Relaxed structures: IrNiGeSi

A uniaxial stress strained IrNiGeSi along [001]. Positive strain is tensile. Indices refer to the conventional cell of the ordered crystal (Pmc21). The atoms and the rest of the lattice relaxed, so that the only stress is the imposed one.

IrNiGeSi (Pmc21), relaxed in r2SCAN (VASP):
{"group": "Pmc2_1", "cell": {"a": 3.416, "b": 5.971, "c": 5.409}, "sites": [["Ge", "2a", 0, 0.3398, 0.1815], ["Ir", "2a", 0, 0.0563, 0.506], ["Ni", "2b", 0.5, 0.445, 0.4984], ["Si", "2b", 0.5, 0.1794, 0.8141]]}

IrNiGeSi (Pmc21), relaxed in LDA (VASP):
{"group": "Pmc2_1", "cell": {"a": 3.409, "b": 5.884, "c": 5.371}, "sites": [["Ge", "2a", 0, 0.3453, 0.1828], ["Ir", "2a", 0, 0.0572, 0.5075], ["Ni", "2b", 0.5, 0.4423, 0.4957], ["Si", "2b", 0.5, 0.1796, 0.814]]}

IrNiGeSi (Pmc21), +1.2% uniaxial strain along [001], relaxed in r2SCAN (VASP):
{"group": "Pmc2_1", "cell": {"a": 3.377, "b": 5.981, "c": 5.474}, "sites": [["Ge", "2a", 0, 0.3376, 0.1816], ["Ir", "2a", 0, 0.0574, 0.5057], ["Ni", "2b", 0.5, 0.4455, 0.4987], ["Si", "2b", 0.5, 0.1813, 0.814]]}

IrNiGeSi (Pmc21), +1.2% uniaxial strain along [001], relaxed in PBEsol (GPAW):
{"group": "Pmc2_1", "cell": {"a": 3.377, "b": 5.94, "c": 5.453}, "sites": [["Ge", "2a", 0, 0.3405, 0.1818], ["Ir", "2a", 0, 0.0583, 0.5072], ["Ni", "2b", 0.5, 0.4428, 0.4963], ["Si", "2b", 0.5, 0.1811, 0.8147]]}

IrNiGeSi (Pmc21), +1.2% uniaxial strain along [001], relaxed in LDA (VASP):
{"group": "Pmc2_1", "cell": {"a": 3.362, "b": 5.904, "c": 5.435}, "sites": [["Ge", "2a", 0, 0.3425, 0.1829], ["Ir", "2a", 0, 0.0583, 0.5073], ["Ni", "2b", 0.5, 0.4429, 0.496], ["Si", "2b", 0.5, 0.1822, 0.8138]]}

IrNiGeSi (Pmc21), +2.4% uniaxial strain along [001], relaxed in r2SCAN (VASP):
{"group": "Pmc2_1", "cell": {"a": 3.331, "b": 6.002, "c": 5.539}, "sites": [["Ge", "2a", 0, 0.3349, 0.1815], ["Ir", "2a", 0, 0.059, 0.5057], ["Ni", "2b", 0.5, 0.4468, 0.499], ["Si", "2b", 0.5, 0.1838, 0.8138]]}

IrNiGeSi (Pmc21), +2.4% uniaxial strain along [001], relaxed in PBEsol (GPAW):
{"group": "Pmc2_1", "cell": {"a": 3.325, "b": 5.966, "c": 5.518}, "sites": [["Ge", "2a", 0, 0.3374, 0.182], ["Ir", "2a", 0, 0.0597, 0.5071], ["Ni", "2b", 0.5, 0.444, 0.4965], ["Si", "2b", 0.5, 0.1841, 0.8144]]}

IrNiGeSi (Pmc21), +2.4% uniaxial strain along [001], relaxed in LDA (VASP):
{"group": "Pmc2_1", "cell": {"a": 3.309, "b": 5.932, "c": 5.5}, "sites": [["Ge", "2a", 0, 0.3392, 0.183], ["Ir", "2a", 0, 0.0598, 0.5073], ["Ni", "2b", 0.5, 0.4443, 0.4961], ["Si", "2b", 0.5, 0.1852, 0.8136]]}

IrNiGeSi (Pmc21), +3.6% uniaxial strain along [001], relaxed in r2SCAN (VASP):
{"group": "Pmc2_1", "cell": {"a": 3.29, "b": 6.016, "c": 5.604}, "sites": [["Ge", "2a", 0, 0.3327, 0.1817], ["Ir", "2a", 0, 0.0602, 0.5056], ["Ni", "2b", 0.5, 0.448, 0.4992], ["Si", "2b", 0.5, 0.1858, 0.8136]]}

IrNiGeSi (Pmc21), +3.6% uniaxial strain along [001], relaxed in PBEsol (GPAW):
{"group": "Pmc2_1", "cell": {"a": 3.277, "b": 5.988, "c": 5.583}, "sites": [["Ge", "2a", 0, 0.3348, 0.1825], ["Ir", "2a", 0, 0.0609, 0.507], ["Ni", "2b", 0.5, 0.4453, 0.4966], ["Si", "2b", 0.5, 0.1867, 0.814]]}

IrNiGeSi (Pmc21), +3.6% uniaxial strain along [001], relaxed in LDA (VASP):
{"group": "Pmc2_1", "cell": {"a": 3.262, "b": 5.953, "c": 5.564}, "sites": [["Ge", "2a", 0, 0.3367, 0.1834], ["Ir", "2a", 0, 0.0611, 0.5072], ["Ni", "2b", 0.5, 0.4455, 0.4961], ["Si", "2b", 0.5, 0.1878, 0.8133]]}

IrNiGeSi (Pmc21), +3.6% uniaxial strain along [001], other dimensions held, relaxed in r2SCAN (VASP):
{"group": "Pmc2_1", "cell": {"a": 3.416, "b": 5.971, "c": 5.604}, "sites": [["Ge", "2a", 0, 0.338, 0.1831], ["Ir", "2a", 0, 0.056, 0.5031], ["Ni", "2b", 0.5, 0.4444, 0.5019], ["Si", "2b", 0.5, 0.1785, 0.812]]}

IrNiGeSi (Pmc21), +3.6% uniaxial strain along [001], other dimensions held, relaxed in PBEsol (GPAW):
{"group": "Pmc2_1", "cell": {"a": 3.423, "b": 5.92, "c": 5.583}, "sites": [["Ge", "2a", 0, 0.3415, 0.1836], ["Ir", "2a", 0, 0.0569, 0.5052], ["Ni", "2b", 0.5, 0.4418, 0.4986], ["Si", "2b", 0.5, 0.1783, 0.8126]]}

IrNiGeSi (Pmc21), +3.6% uniaxial strain along [001], other dimensions held, relaxed in LDA (VASP):
{"group": "Pmc2_1", "cell": {"a": 3.408, "b": 5.884, "c": 5.564}, "sites": [["Ge", "2a", 0, 0.3436, 0.1849], ["Ir", "2a", 0, 0.0568, 0.5052], ["Ni", "2b", 0.5, 0.4418, 0.4984], ["Si", "2b", 0.5, 0.1791, 0.8115]]}
